Al6Se5S (P3m1)

Al6Se5S was built from In6Se5S (P3m1; itself made from InSe by substitution) by replacing In by Al.

How was it computed?
The geometry is from r2SCAN+D3(BJ) (VASP, 450 eV cutoff) under symmetry constraints. Single-point runs followed with the hybrid HSE06+D3(BJ) (VASP). Values from rev-vdW-DF2 (VASP) follow a separate relaxation.

Computing times, on virtual CPUs of a shared Intel Xeon server
Method | k-points | One run
r2SCAN+D3(BJ) (VASP) | 8×8×1 | not given
rev-vdW-DF2 (VASP) | 8×8×1 | not given
rSCAN (GPAW) | 8×8×1 | 5.3 min on 2 CPUs
HLE17 (VASP) | 8×8×1 | not given
N12-SX (VASP) | 5×5×1 | not given
HSE06+D3(BJ) (VASP) | 5×5×1 | not given
One run is the wall time to compute the 12-atom cell from scratch, at fixed geometry with those k-points, plus any analysis of its bands, orbitals and charges, which differs between methods.

The formation energy's elemental references include the S8 molecule.

What does the calculation predict?
Property | r2SCAN+D3(BJ) | HSE06+D3(BJ) | rev-vdW-DF2
Band gap (eV) | 1.54 | 1.93 | 1.18
Formation energy (eV/atom) | −0.847 | n/a | −0.777
Volume per atom (Å³) | 24.29 | n/a | 24.50
Bulk modulus (GPa) | 32 | n/a | 31
Harmonic-mean electron mass (m_e) | 0.487 | n/a | n/a
Harmonic-mean hole mass (m_e) | 0.53 | n/a | n/a

In r2SCAN+D3(BJ) the gap is indirect; the valence edge is mainly Se p.

What is known of its stability?
At 0 K, rev-vdW-DF2 finds no imaginary vibration at the zone centre.

Where are the atoms?
The crystal is trigonal (P3m1). Its primitive cell in POSCAR format:
Al6Se5S
1.0
3.7088 0 0
-1.8544 3.2119 0
0 0 24.4686
S Se Al
1 5 6
Direct
0.3333 0.6667 0.2931
0 0 0.6224
0 0 0.8219
0.6667 0.3333 0.9593
0.6667 0.3333 0.1587
0.3333 0.6667 0.485
0 0 0.1115
0 0 0.0065
0.6667 0.3333 0.4378
0.6667 0.3333 0.3326
0.3333 0.6667 0.7747
0.3333 0.6667 0.6696